Crystal record: Pb4SnS2Se3 (Cm)

The starting structure is that of Pb4SnS4Te (R3m), with half of the S replaced by Se and Te replaced by Se in one ordered arrangement.

We optimised the atoms and lattice with plane-wave r2SCAN in our DFT code, keeping the symmetry. For comparison we relaxed it with the hybrid HSE06 (our DFT code) and PBEsol (our DFT code).

Computing times, on virtual CPUs of a shared AMD EPYC server
Method | k-points | One run
r2SCAN (our DFT code) | 7×7×7 | 3.1 min on 2 CPUs
r2SCAN (VASP) | 7×7×7 | not given
PBEsol (our DFT code) | 7×7×7 | 98 s on 1 CPU
TM (VASP) | 7×7×7 | not given
r2SCAN+rVV10+SOC (our DFT code) | 7×7×7 | 2.3 min on 6 CPUs
HSE06 (our DFT code) | 7×7×7 | 87 s on 16 CPUs
sX-LDA (VASP) | 4×4×4 | not given
One run is the wall time to compute the 10-atom cell from scratch, at fixed geometry with those k-points, plus any analysis of its bands, orbitals and charges, which differs between methods. Semilocal runs correct the energies, forces and stresses of sX-LDA (VASP) for a coarse k-mesh, and a single run's time leaves them out.

To within 0.02 Å, the relaxed crystal has the higher symmetry R3m. In a test of crystals so near a higher symmetry, about one in twenty had stopped over 1 meV per atom short of its minimum. Spin-orbit coupling is left out of the properties listed below, though the crystal holds Pb. The formation energy's elemental references include the S8 molecule.

Band gap (eV): r2SCAN gives 0.41, HSE06 gives 0.56
Formation energy (eV/atom): r2SCAN gives −0.625, HSE06 gives −0.544, PBEsol gives −0.526
Volume per atom (Å³): r2SCAN gives 27.88, HSE06 gives 27.81, PBEsol gives 26.86
Bulk modulus (GPa): PBEsol gives 56

In r2SCAN the gap is nearly direct; the conduction edge is mainly Pb p and Sn p. r2SCAN+rVV10+SOC in our DFT code disagrees on the band gap, giving 0.02 eV. Local-orbital PBEsol in the program CP2K disagrees on the band gap, giving 0.06 eV.

The polar vibrations of monochalcogenides of Ge, Sn or Pb are sensitive to the pseudopotential, the basis and, with a narrow gap or none, the k-mesh. Under one functional, two programs can differ on them by tens of cm⁻¹, and even on whether the cell is stable, so a difference between methods needn't come from the functional. At 0 K, PBEsol finds no imaginary vibration at the zone centre, though the machine-learned potential PET-OMat-S finds a vibration that is very soft or unstable.

The crystal is monoclinic (Cm). Its primitive cell in extended XYZ format, in Å:
10
Lattice="-4.2883 0 -0.0001 -2.1441 3.7138 -0.0001 2.1438 -1.2377 -17.506" pbc="T T T"
S 0.002 -0.001 -15.822
S 0.002 -0.001 -5.152
Se -4.287 2.475 -12.308
Se -2.143 1.237 -8.668
Se -4.287 2.475 -1.84
Sn -2.148 1.24 -3.553
Pb 2.142 -1.237 -17.503
Pb -2.145 1.239 -14.119
Pb -0.001 0 -10.479
Pb -4.29 2.477 -6.84